Relaxed structures: GaAl2PAs2

In GaAl2PAs2, every Ga atom was replaced by B or In. Each began in the structure of GaAl2PAs2, and the atoms and the lattice relaxed within its symmetry.

GaAl2PAs2 (Immm), relaxed in vdW-DF3-opt2 (Quantum ESPRESSO):
{"group": "Immm", "cell": {"a": 3.634, "b": 5.211, "c": 11.446}, "sites": [["Al", "4j", 0, 0.5, 0.3473], ["As", "4i", 0, 0, 0.324], ["Ga", "2d", 0, 0.5, 0], ["P", "2a", 0, 0, 0]]}

GaAl2PAs2 (Immm), relaxed in AM05 (VASP):
{"group": "Immm", "cell": {"a": 3.593, "b": 5.163, "c": 11.333}, "sites": [["Al", "4j", 0, 0.5, 0.347], ["As", "4i", 0, 0, 0.325], ["Ga", "2d", 0, 0.5, 0], ["P", "2a", 0, 0, 0]]}

GaAl2PAs2 (Immm), relaxed in r2SCAN+SOC (our DFT code):
{"group": "Immm", "cell": {"a": 3.631, "b": 5.195, "c": 11.292}, "sites": [["Al", "4j", 0, 0.5, 0.3459], ["As", "4i", 0, 0, 0.3262], ["Ga", "2d", 0, 0.5, 0], ["P", "2a", 0, 0, 0]]}

GaAl2PAs2 (Immm), relaxed in HSE06 (our DFT code):
{"group": "Immm", "cell": {"a": 3.609, "b": 5.196, "c": 11.309}, "sites": [["Al", "4j", 0, 0.5, 0.347], ["As", "4i", 0, 0, 0.3256], ["Ga", "2d", 0, 0.5, 0], ["P", "2a", 0, 0, 0]]}

BAl2PAs2 (Immm), unstable to distortion according to a learned potential, relaxed in PBEsol (our DFT code):
{"group": "Immm", "cell": {"a": 3.343, "b": 5.165, "c": 10.835}, "sites": [["Al", "4j", 0, 0.5, 0.3385], ["As", "4i", 0, 0, 0.3587], ["B", "2d", 0, 0.5, 0], ["P", "2a", 0, 0, 0]]}

BAl2PAs2 (Immm), unstable to distortion according to a learned potential, relaxed in vdW-DF3-opt2 (Quantum ESPRESSO):
{"group": "Immm", "cell": {"a": 3.4, "b": 5.239, "c": 10.845}, "sites": [["Al", "4j", 0, 0.5, 0.3412], ["As", "4i", 0, 0, 0.3572], ["B", "2d", 0, 0.5, 0], ["P", "2a", 0, 0, 0]]}

BAl2PAs2 (Immm), unstable to distortion according to a learned potential, relaxed in r2SCAN+SOC (our DFT code):
{"group": "Immm", "cell": {"a": 3.394, "b": 5.223, "c": 10.753}, "sites": [["Al", "4j", 0, 0.5, 0.342], ["As", "4i", 0, 0, 0.3558], ["B", "2d", 0, 0.5, 0], ["P", "2a", 0, 0, 0]]}

BAl2PAs2 (Immm), unstable to distortion according to a learned potential, relaxed in HSE06 (our DFT code):
{"group": "Immm", "cell": {"a": 3.362, "b": 5.229, "c": 10.754}, "sites": [["Al", "4j", 0, 0.5, 0.3416], ["As", "4i", 0, 0, 0.3585], ["B", "2d", 0, 0.5, 0], ["P", "2a", 0, 0, 0]]}

InAl2PAs2 (Immm), relaxed in vdW-DF3-opt2 (Quantum ESPRESSO):
{"group": "Immm", "cell": {"a": 3.702, "b": 5.338, "c": 11.722}, "sites": [["Al", "4j", 0, 0.5, 0.3477], ["As", "4i", 0, 0, 0.315], ["In", "2d", 0, 0.5, 0], ["P", "2a", 0, 0, 0]]}

InAl2PAs2 (Immm), relaxed in AM05 (VASP):
{"group": "Immm", "cell": {"a": 3.66, "b": 5.281, "c": 11.635}, "sites": [["Al", "4j", 0, 0.5, 0.3481], ["As", "4i", 0, 0, 0.3148], ["In", "2d", 0, 0.5, 0], ["P", "2a", 0, 0, 0]]}

InAl2PAs2 (Immm), relaxed in r2SCAN+SOC (our DFT code):
{"group": "Immm", "cell": {"a": 3.7, "b": 5.327, "c": 11.577}, "sites": [["Al", "4j", 0, 0.5, 0.3457], ["As", "4i", 0, 0, 0.3165], ["In", "2d", 0, 0.5, 0], ["P", "2a", 0, 0, 0]]}

InAl2PAs2 (Immm), relaxed in HSE06 (our DFT code):
{"group": "Immm", "cell": {"a": 3.69, "b": 5.302, "c": 11.583}, "sites": [["Al", "4j", 0, 0.5, 0.3465], ["As", "4i", 0, 0, 0.3161], ["In", "2d", 0, 0.5, 0], ["P", "2a", 0, 0, 0]]}

InAl2PAs2 (Immm), held on the lattice of GaAl2PAs2, relaxed in r2SCAN (our DFT code):
{"group": "Immm", "cell": {"a": 3.631, "b": 5.195, "c": 11.289}, "sites": [["Al", "4j", 0, 0.5, 0.3459], ["As", "4i", 0, 0, 0.3165], ["In", "2d", 0, 0.5, 0], ["P", "2a", 0, 0, 0]]}

InAl2PAs2 (Immm), held on the lattice of GaAl2PAs2, relaxed in PBEsol (our DFT code):
{"group": "Immm", "cell": {"a": 3.603, "b": 5.171, "c": 11.315}, "sites": [["Al", "4j", 0, 0.5, 0.3475], ["As", "4i", 0, 0, 0.3154], ["In", "2d", 0, 0.5, 0], ["P", "2a", 0, 0, 0]]}

InAl2PAs2 (Immm), held on the lattice of GaAl2PAs2, relaxed in vdW-DF3-opt2 (Quantum ESPRESSO):
{"group": "Immm", "cell": {"a": 3.635, "b": 5.211, "c": 11.446}, "sites": [["Al", "4j", 0, 0.5, 0.3478], ["As", "4i", 0, 0, 0.3151], ["In", "2d", 0, 0.5, 0], ["P", "2a", 0, 0, 0]]}

InAl2PAs2 (Immm), held on the lattice of GaAl2PAs2, relaxed in r2SCAN+SOC (our DFT code):
{"group": "Immm", "cell": {"a": 3.63, "b": 5.195, "c": 11.293}, "sites": [["Al", "4j", 0, 0.5, 0.3459], ["As", "4i", 0, 0, 0.3165], ["In", "2d", 0, 0.5, 0], ["P", "2a", 0, 0, 0]]}

InAl2PAs2 (Immm), held on the lattice of GaAl2PAs2, relaxed in HSE06 (our DFT code):
{"group": "Immm", "cell": {"a": 3.609, "b": 5.195, "c": 11.311}, "sites": [["Al", "4j", 0, 0.5, 0.3466], ["As", "4i", 0, 0, 0.3161], ["In", "2d", 0, 0.5, 0], ["P", "2a", 0, 0, 0]]}
